Relaxed structures: LiNiOS

One point defect at a time was put into LiNiOS: O vacancy; S vacancy; S-on-Ni antisite. The perfect cell has 36 atoms. Its lattice was held, and the atoms relaxed.

A neutral O vacancy in LiNiOS (P3m1), 36-atom cell, spin-polarized, relaxed in PBEsol:
{"group": "R3m", "cell": {"a": 9.015, "c": 16.997}, "sites": [["Li", "9b", 0.0646, 0.5323, 0.7347], ["Li", "9b", 0.1079, 0.554, 0.4137], ["Li", "9b", 0.1106, 0.2211, 0.412], ["Ni", "9b", 0.0925, 0.5462, 0.8754], ["Ni", "9b", 0.1079, 0.2158, 0.8818], ["Ni", "9b", 0.1095, 0.2189, 0.5478], ["O", "3a", 0, 0, 0.4796], ["O", "3a", 0, 0, 0.8172], ["O", "18c", 0.0075, 0.3388, 0.1429], ["S", "9b", 0.2123, 0.1062, 0.2772], ["S", "9b", 0.215, 0.1075, 0.6296], ["S", "9b", 0.2188, 0.4376, 0.628]]}
